Crystal record: Sr2PtAl (R3m)

This crystal was built from Sr2PdAl (R3m) by replacing Pd by Rh, then replacing Rh by Pt.

Our DFT code relaxed the cell in r2SCAN, with our DFT code's soft PAW datasets, plane waves to 500 eV, Gaussian smearing of 0.1 eV. That geometry also served for the hybrid HSE06 (our DFT code). A copy was also relaxed with PBEsol (GPAW) and the machine-learned potential MACE-MPA-0.

Computing times, on virtual CPUs of a shared AMD EPYC server
Method | k-points | One run
r2SCAN (our DFT code) | 11×11×11 | 1.8 min on 1 CPU
r2SCAN (VASP) | 11×11×11 | not given
PBEsol (GPAW) | 11×11×11 | not given
r2SCAN+rVV10 (VASP) | 11×11×11 | not given
MS-PBEl (VASP) | 11×11×11 | not given
HSE06 (our DFT code) | 9×9×9 | 64 s on 8 CPUs
MACE-MPA-0 | n/a | under 1 s on 1 CPU
One run is the wall time to compute the 4-atom cell from scratch, at fixed geometry with those k-points, plus any analysis of its bands, orbitals and charges, which differs between methods.

The Fermi velocity is from interpolated bands, which at times puts it 10 to 20% too low. HSE06 tends to make a metal's bands too wide and its moments too large, so a GGA is often nearer to measurement. The density of states is a broadened average over interpolated bands, and can be 20% or more from the value at the Fermi level itself.

Trigonal, R3m (No. 160, hexagonal axes), with a = 4.342 Å, c = 25.046 Å
Al 3a (0, 0, 0.7545)
Sr 3a (0, 0, 0.0012), 3a (0, 0, 0.1744)
Pt 3a (0, 0, 0.4210)

Property | r2SCAN | HSE06 | PBEsol | MACE-MPA-0
Formation energy (eV/atom) | −0.715 | n/a | −0.608 | −0.660
Volume per atom (Å³) | 34.08 | n/a | 32.94 | 33.99
Bulk modulus (GPa) | n/a | n/a | n/a | 24
Density of states at E_F (states/eV per atom) | 0.79 | 0.72 | 0.83 | n/a
Mean Fermi velocity (10⁵ m/s) | 4.3 | 4.5 | 4.1 | n/a

It has no band gap in r2SCAN. It has none in HSE06 either.

At 0 K, MACE-MPA-0 finds no imaginary vibration in a supercell of 16 atoms.